Relaxed structures: C6NH6Br3

One point defect at a time was put into C6NH6Br3: H vacancy (site 3 of 5); C vacancy (site 6 of 6). The perfect cell has 32 atoms. Its lattice was held, and the atoms relaxed.

C6NH6Br3 (P21/m), relaxed in r2SCAN+D3(BJ) (VASP):
{"group": "P2_1/m", "cell": {"a": 8.301, "b": 6.5, "c": 8.475, "beta": 106.73}, "sites": [["Br", "2e", 0.0798, 0.75, 0.2128], ["Br", "2e", 0.2935, 0.75, 0.9409], ["Br", "2e", 0.4387, 0.25, 0.332], ["C", "2e", 0.0041, 0.25, 0.4819], ["C", "2e", 0.0667, 0.25, 0.6524], ["C", "2e", 0.1145, 0.25, 0.3857], ["C", "2e", 0.2397, 0.25, 0.7259], ["C", "2e", 0.2866, 0.25, 0.4618], ["C", "2e", 0.3517, 0.25, 0.6321], ["H", "2e", 0.0643, 0.25, 0.2528], ["H", "2e", 0.1303, 0.75, 0.5773], ["H", "2e", 0.4369, 0.25, 0.9435], ["H", "2e", 0.486, 0.25, 0.6916], ["H", "4f", 0.2674, 0.1181, 0.9528], ["N", "2e", 0.3048, 0.25, 0.9045]]}

C6NH6Br3 (P21/m), relaxed in rev-vdW-DF2 (VASP):
{"group": "P2_1/m", "cell": {"a": 8.227, "b": 6.499, "c": 8.555, "beta": 105.72}, "sites": [["Br", "2e", 0.0796, 0.75, 0.2195], ["Br", "2e", 0.2883, 0.75, 0.9458], ["Br", "2e", 0.4422, 0.25, 0.3157], ["C", "2e", 0.0044, 0.25, 0.4742], ["C", "2e", 0.0679, 0.25, 0.6425], ["C", "2e", 0.1154, 0.25, 0.3762], ["C", "2e", 0.2422, 0.25, 0.7123], ["C", "2e", 0.2889, 0.25, 0.4485], ["C", "2e", 0.3548, 0.25, 0.6166], ["H", "2e", 0.0644, 0.25, 0.2444], ["H", "2e", 0.1318, 0.75, 0.5823], ["H", "2e", 0.4418, 0.25, 0.9261], ["H", "2e", 0.4909, 0.25, 0.6731], ["H", "4f", 0.27, 0.1168, 0.9381], ["N", "2e", 0.3079, 0.25, 0.8886]]}

A neutral H vacancy (site 3 of 5) in C6NH6Br3 (P21/m), 32-atom cell, spin-polarized, relaxed in r2SCAN+D3(BJ) (VASP):
31
Lattice="0 -6.4997 0 -8.3008 0 -0.0096 2.4482 0 -8.1133" pbc="T T T"
H 0.092 -5.733 -7.715
H 0.092 -4.017 -7.715
Br -0.111 -1.625 -7.653
H -1.339 -4.875 -7.637
N -0.336 -4.875 -7.321
Br -5.699 -4.875 -6.36
H -5.925 -1.625 -6.096
C -0.226 -4.875 -5.872
H -2.351 -4.875 -5.584
Br -3.01 -1.625 -5.455
C 1.039 -4.875 -5.279
C -1.38 -4.875 -5.103
C -5.832 -1.625 -5.018
H 0.346 -1.625 -4.707
C -4.589 -1.625 -4.401
C -6.983 -1.625 -4.237
C 1.061 -4.875 -3.915
C -1.267 -4.875 -3.717
C -0.024 -4.875 -3.08
C -4.463 -1.625 -3.02
C -6.878 -1.625 -2.853
Br -2.859 -4.875 -2.682
H -3.493 -1.625 -2.538
C -5.621 -1.625 -2.258
H 0.075 -4.875 -2.002
Br -0.121 -1.625 -1.748
N -5.515 -1.625 -0.81
Br -5.74 -4.875 -0.469
H -4.514 -1.625 -0.493
H -5.944 -2.482 -0.416
H -5.944 -0.768 -0.416

A neutral H vacancy (site 3 of 5) in C6NH6Br3 (P21/m), 32-atom cell, spin-polarized, relaxed in rev-vdW-DF2 (VASP):
31
Lattice="0 -6.4993 0 -8.2272 0 -0.06 2.3774 0 -8.218" pbc="T T T"
Br -0.108 -1.625 -7.798
H 0 -5.741 -7.72
H 0 -4.008 -7.72
H -1.443 -4.874 -7.632
N -0.43 -4.874 -7.316
Br -5.695 -4.874 -6.439
H -5.886 -1.625 -6.277
C -0.308 -4.874 -5.862
Br -2.949 -1.625 -5.67
H -2.444 -4.874 -5.548
C 0.965 -4.874 -5.275
C -5.78 -1.625 -5.191
C -1.459 -4.874 -5.077
H 0.315 -1.625 -4.804
C -4.525 -1.625 -4.587
C -6.926 -1.625 -4.393
C 1.003 -4.874 -3.91
C -1.33 -4.874 -3.687
C -4.382 -1.625 -3.202
C -0.075 -4.874 -3.06
C -6.803 -1.625 -3.005
H -3.397 -1.625 -2.73
Br -2.923 -4.874 -2.624
C -5.535 -1.625 -2.423
H 0.031 -4.874 -1.973
Br -0.117 -1.625 -1.819
N -5.414 -1.625 -0.97
H -4.402 -1.625 -0.653
H -5.844 -2.49 -0.565
H -5.844 -0.759 -0.565
Br -5.745 -4.874 -0.471

A neutral C vacancy (site 6 of 6) in C6NH6Br3 (P21/m), 32-atom cell, relaxed in r2SCAN+D3(BJ) (VASP):
31
Lattice="0 -6.4997 0 -8.3008 0 -0.0096 2.4482 0 -8.1133" pbc="T T T"
H -1.152 -4.875 -8.089
H 0.289 -5.729 -7.916
H 0.289 -4.021 -7.916
Br 0.027 -1.625 -7.651
N -0.224 -4.875 -7.624
Br -5.783 -4.875 -6.234
C -0.42 -4.875 -6.192
H -5.683 -1.625 -6.029
C 0.705 -4.875 -5.429
Br -2.783 -1.625 -5.3
C -5.618 -1.625 -4.949
H -1.954 -4.875 -4.775
H 0.553 -1.625 -4.699
C -4.393 -1.625 -4.296
C -6.791 -1.625 -4.199
C 0.646 -4.875 -4.029
C -1.776 -4.875 -3.702
H -6.711 -4.875 -3.494
C -0.51 -4.875 -3.206
C -4.311 -1.625 -2.908
C -6.727 -1.625 -2.81
Br -3.297 -4.875 -2.655
H -3.356 -1.625 -2.396
C -5.488 -1.625 -2.177
H -0.325 -4.875 -2.136
Br 0.003 -1.625 -1.743
N -5.424 -1.625 -0.724
Br -5.835 -4.875 -0.602
H -5.866 -2.486 -0.351
H -4.43 -1.625 -0.384
H -5.866 -0.763 -0.351

A neutral C vacancy (site 6 of 6) in C6NH6Br3 (P21/m), 32-atom cell, relaxed in rev-vdW-DF2 (VASP):
31
Lattice="0 -6.4993 0 -8.2272 0 -0.06 2.3774 0 -8.218" pbc="T T T"
H -1.284 -4.874 -8.12
H 0.172 -5.739 -7.944
H 0.172 -4.01 -7.944
Br 0.062 -1.625 -7.822
N -0.349 -4.874 -7.646
Br -5.812 -4.874 -6.301
C -0.544 -4.874 -6.21
H -5.543 -1.625 -6.187
C 0.58 -4.874 -5.441
Br -2.635 -1.625 -5.441
C -5.486 -1.625 -5.097
H -2.087 -4.874 -4.784
H 0.597 -1.625 -4.812
C -6.669 -1.625 -4.352
C -4.26 -1.625 -4.434
C 0.529 -4.874 -4.034
C -1.902 -4.874 -3.703
H -6.743 -4.874 -3.551
C -0.628 -4.874 -3.208
C -6.612 -1.625 -2.959
C -4.187 -1.625 -3.041
Br -3.422 -4.874 -2.627
H -3.225 -1.625 -2.521
C -5.374 -1.625 -2.314
H -0.443 -4.874 -2.129
Br 0.028 -1.625 -1.838
N -5.321 -1.625 -0.855
Br -5.89 -4.874 -0.594
H -5.775 -2.495 -0.479
H -4.321 -1.625 -0.5
H -5.775 -0.755 -0.479
